Na2CrSiO5 (Pmmn)

The starting structure is that of Li2TiSiO5 (P4/nmm), with Ti replaced by Cr, and Li replaced by Na.

VASP relaxed the atoms and the lattice in PBE+U, with PBE PAW potentials (O, Na_pv, Si, Cr_pv), a 520 eV cutoff, Gaussian smearing of 0.05 eV, U = 3.7 eV on Cr d and 4×4×5 k-points along the computed cell's own vectors. r2SCAN was run once at that geometry, with no U, from the same starting spins. Its potential for Cr has the 3p shell in the core. The spins are collinear and spin–orbit coupling is left out, so no moment has an orbital part. An atom's moment is the part within a sphere round it, so the atoms' moments needn't add up to the cell's. In a test, such moments on V to Ni lay typically 0.2 to 0.4 μB from measured ordered moments. In a test, a search of spin orders like the one below ended with antiparallel spins for three in four known antiferromagnets, and with parallel ones for seven in eight ferromagnets.

Computing times, on virtual CPUs of a shared Intel Xeon server
Method | k-points | Work | Runs | Total CPU time
PBE+U (VASP) | 4×4×5 | 1 cell of 18 atoms, relaxed | 12 | 4.6 h
r2SCAN (VASP) | 4×4×5 | 1 cell of 18 atoms, fixed geometry | 1 | 41 min
A total includes any relaxation, mostly from another method's geometry, and further runs for band edges, spin states, other properties or references, whose cells and meshes can differ.

The PBE+U formation energy is against the pure elements, each relaxed by the same method but with no U on Cr. It includes the fitted corrections of Wang et al. (2021) that the Materials Project uses: −0.687 eV for each O and −1.999 eV for each Cr. In a test on known compounds, such values lay typically 0.05 eV per atom from measured enthalpies, and over 0.18 in one case of ten. It doesn't show whether the crystal is stable against other compounds.

The crystal is orthorhombic (Pmmn). Its 18-atom cell in extended XYZ format, in Å:
18
Lattice="6.3314 0 0 0 6.6186 0 0 0 5.1778" pbc="T T T"
O 3.166 6.607 1.319
O 0.001 3.298 3.842
O 3.166 1.946 4.277
O 3.166 4.65 4.277
O 4.507 3.298 1.008
O 0.001 5.255 0.884
O 0.001 1.341 0.884
O 1.825 3.298 1.008
O 4.991 6.607 4.152
O 1.342 6.607 4.152
Na 4.749 1.643 2.58
Na 1.583 4.953 2.58
Na 1.583 1.643 2.58
Na 4.749 4.953 2.58
Si 3.166 3.298 0.023
Si 0.001 6.607 5.137
Cr 3.166 6.607 4.793
Cr 0.001 3.298 0.368

Spin moments in μB, in the same order of atoms:
PBE+U: −0.10 −0.10 0.00 0.00 −0.02 0.00 0.00 −0.02 −0.02 −0.02 0.00 0.00 0.00 0.00 0.01 0.01 2.11 2.11
r2SCAN: −0.08 −0.08 0.01 0.01 −0.02 0.01 0.01 −0.02 −0.02 −0.02 0.00 0.00 0.00 0.00 0.01 0.01 2.01 2.01

Property | Method and value
Net spin moment of the 18-atom cell | PBE+U gives 4.00 μB, r2SCAN gives 4.00 μB
Formation energy | PBE+U gives −2.441 eV/atom
Volume | PBE+U gives 12.05 Å³ per atom

In PBE+U the state given has parallel spins, and a gap at the computed k-points. Its spins started with sizes of 4 μB on Cr. The crystal was first relaxed from a start with parallel spins, and one other pattern of signs was then tried at that geometry. The first state was taken further. The other had antiparallel spins that cancel, and lay 24 meV per atom of Cr above it. An order that wasn't tried may lie lower. While the symmetry was kept, the lowest of these states had partly filled d levels and no gap. So it was relaxed again with no symmetry, which lets the d orbitals fill otherwise. That lowered it by 32 meV per atom, and gave the structure and values here. The orders weren't compared again. Any distortions of under 0.02 Å were then averaged out. The crystal started in the space group P4/nmm and ended in Pmmn. That change may belong to this one state at 0 K, and need not be seen in a sample.